Relaxed structures: LaRuSn3

Films of LaRuSn3 with (100) faces were cut to different thicknesses. Each has the bulk's composition, and bare surfaces. Indices refer to the conventional cell of the ordered crystal (I4mm). The in-plane lattice was held at the bulk's, and all atoms relaxed.

LaRuSn3 (I4mm), relaxed in r2SCAN+SOC:
{"group": "I4mm", "cell": {"a": 4.766, "c": 11.071}, "sites": [["La", "2a", 0, 0, 0.9991], ["Ru", "2a", 0, 0, 0.6671], ["Sn", "2a", 0, 0, 0.44], ["Sn", "4b", 0, 0.5, 0.259]]}

The (100) surface of LaRuSn3 (I4mm), 4.7 Å film, relaxed in r2SCAN:
10
Lattice="11.0764 0 0 0 4.7642 0 0 0 15.3643" pbc="T T F"
Sn 8.619 0 5.694
Sn 10.522 2.382 6.099
La 5.529 2.382 6.83
Sn 2.768 0 6.855
Ru 1.628 2.382 7.487
Ru 7.166 0 7.878
La 11.067 0 8.534
Sn 8.306 2.382 8.509
Sn 4.984 0 9.265
Sn 3.08 2.382 9.67

The (100) surface of LaRuSn3 (I4mm), 4.7 Å film, relaxed in PBEsol:
10
Lattice="10.9668 0 0 0 4.7268 0 0 0 15.3643" pbc="T T F"
Sn 8.53 0 5.667
Sn 10.414 2.363 6.096
Sn 2.769 0 6.907
La 5.457 2.363 6.87
Ru 1.609 2.363 7.513
Ru 7.092 0 7.851
La 10.94 0 8.494
Sn 8.252 2.363 8.457
Sn 4.93 0 9.268
Sn 3.047 2.363 9.697

The (100) surface of LaRuSn3 (I4mm), 4.7 Å film, relaxed in r2SCAN+SOC:
10
Lattice="11.0703 0 0 0 4.7663 0 0 0 15.3643" pbc="T T F"
Sn 8.607 0 5.707
Sn 10.511 2.383 6.093
Sn 2.773 0 6.844
La 5.526 2.383 6.841
Ru 1.632 2.383 7.468
Ru 7.167 0 7.896
La 11.062 0 8.524
Sn 8.308 2.383 8.52
Sn 4.976 0 9.271
Sn 3.072 2.383 9.658

The (100) surface of LaRuSn3 (I4mm), 7.1 Å film, relaxed in r2SCAN:
15
Lattice="11.0764 0 0 0 4.7642 0 0 0 17.7285" pbc="T T F"
Sn 2.913 0 6.311
Sn 8.375 0 6.425
Sn 10.304 2.382 6.417
Ru 1.81 2.382 6.557
La 5.613 2.382 6.801
La 0.12 0 8.864
Sn 4.788 0 8.864
Ru 7.351 0 8.864
Sn 2.846 2.382 8.864
Sn 8.523 2.382 8.864
La 5.613 2.382 10.927
Ru 1.81 2.382 11.172
Sn 8.375 0 11.303
Sn 10.304 2.382 11.311
Sn 2.913 0 11.418

The (100) surface of LaRuSn3 (I4mm), 7.1 Å film, relaxed in PBEsol:
15
Lattice="10.9668 0 0 0 4.7268 0 0 0 17.7285" pbc="T T F"
Sn 2.889 0 6.34
Sn 8.279 0 6.431
Sn 10.196 2.363 6.43
Ru 1.795 2.363 6.557
La 5.594 2.363 6.845
La 0.105 0 8.864
Sn 4.713 0 8.864
Ru 7.264 0 8.864
Sn 2.816 2.363 8.864
Sn 8.447 2.363 8.864
La 5.594 2.363 10.884
Ru 1.795 2.363 11.171
Sn 8.279 0 11.297
Sn 10.196 2.363 11.299
Sn 2.889 0 11.388

The (100) surface of LaRuSn3 (I4mm), 7.1 Å film, relaxed in r2SCAN+SOC:
15
Lattice="11.0703 0 0 0 4.7663 0 0 0 17.7285" pbc="T T F"
Sn 2.909 0 6.31
Sn 8.371 0 6.421
Sn 10.3 2.383 6.415
Ru 1.812 2.383 6.554
La 5.61 2.383 6.8
La 0.111 0 8.864
Sn 4.788 0 8.864
Ru 7.351 0 8.864
Sn 2.841 2.383 8.864
Sn 8.518 2.383 8.864
La 5.61 2.383 10.928
Ru 1.812 2.383 11.175
Sn 8.371 0 11.307
Sn 10.3 2.383 11.313
Sn 2.909 0 11.419

The (100) surface of LaRuSn3 (I4mm), 9.5 Å film, relaxed in r2SCAN:
20
Lattice="11.0764 0 0 0 4.7642 0 0 0 20.0928" pbc="T T F"
Sn 8.457 0 6.213
Sn 10.402 2.382 6.196
Sn 2.888 0 6.438
Ru 1.823 2.382 6.758
La 5.46 2.382 6.959
Ru 7.34 0 8.606
Sn 8.476 2.382 8.624
La 0.083 0 8.675
Sn 4.835 0 9.124
Sn 2.829 2.382 9.102
Sn 8.367 0 10.991
Sn 10.373 2.382 10.969
La 5.621 2.382 11.418
Sn 2.938 0 11.469
Ru 1.802 2.382 11.487
La 10.998 0 13.133
Ru 7.361 0 13.335
Sn 8.427 2.382 13.655
Sn 4.863 0 13.897
Sn 2.919 2.382 13.88

The (100) surface of LaRuSn3 (I4mm), 9.5 Å film, relaxed in PBEsol:
20
Lattice="10.9668 0 0 0 4.7268 0 0 0 20.0928" pbc="T T F"
Sn 8.378 0 6.19
Sn 10.304 2.363 6.172
Sn 2.878 0 6.511
Ru 1.798 2.363 6.823
La 5.398 2.363 7.034
Ru 7.246 0 8.557
Sn 8.402 2.363 8.578
La 0.1 0 8.654
Sn 4.772 0 9.182
Sn 2.797 2.363 9.163
Sn 8.281 0 10.93
Sn 10.255 2.363 10.911
La 5.583 2.363 11.438
Sn 2.918 0 11.515
Ru 1.763 2.363 11.536
La 10.881 0 13.059
Ru 7.282 0 13.27
Sn 8.361 2.363 13.582
Sn 4.821 0 13.921
Sn 2.894 2.363 13.903

The (100) surface of LaRuSn3 (I4mm), 9.5 Å film, relaxed in r2SCAN+SOC:
20
Lattice="11.0703 0 0 0 4.7663 0 0 0 20.0928" pbc="T T F"
Sn 8.454 0 6.209
Sn 10.396 2.383 6.192
Sn 2.883 0 6.437
Ru 1.823 2.383 6.759
La 5.453 2.383 6.958
Ru 7.339 0 8.603
Sn 8.472 2.383 8.62
La 0.082 0 8.674
Sn 4.834 0 9.121
Sn 2.828 2.383 9.104
Sn 8.363 0 10.989
Sn 10.369 2.383 10.972
La 5.617 2.383 11.419
Sn 2.937 0 11.473
Ru 1.804 2.383 11.49
La 10.988 0 13.135
Ru 7.358 0 13.333
Sn 8.418 2.383 13.656
Sn 4.861 0 13.901
Sn 2.919 2.383 13.883
